Relaxed structures: MgZnCl4

Sheets with different numbers of (100) layers were taken from layered MgZnCl4, stacked as in the bulk. Indices refer to the conventional cell of the ordered crystal (P2/m). On the hexagonal axes of the simpler crystal in which Mg and Zn aren't told apart, (100) is of the type {0001}. Each sheet stands free in vacuum, and its atoms and in-plane lattice relaxed.

A sheet of MgZnCl4 (P2/m), 1 layer, relaxed in PBE+D3(BJ) (VASP):
6
Lattice="3.584 0 0 0 6.1982 0 0 0 15.7661" pbc="T T F"
Cl 0 2.085 6.501
Cl 1.792 5.153 6.494
Mg 0 0 7.883
Zn 1.792 3.099 7.883
Cl 1.792 1.045 9.272
Cl 0 4.113 9.265

A sheet of MgZnCl4 (P2/m), 2 layers, relaxed in PBE+D3(BJ) (VASP):
12
Lattice="3.5819 0 0 0 6.1968 0 0 0 21.5787" pbc="T T F"
Cl 0 2.088 6.468
Cl 1.791 5.157 6.46
Mg 0 0.004 7.85
Zn 1.791 3.104 7.85
Cl 1.791 1.047 9.235
Cl 0 4.117 9.226
Cl 1.791 5.139 12.344
Cl 0 2.07 12.353
Zn 1.791 3.083 13.729
Mg 0 6.183 13.729
Cl 1.791 1.03 15.119
Cl 0 4.098 15.11
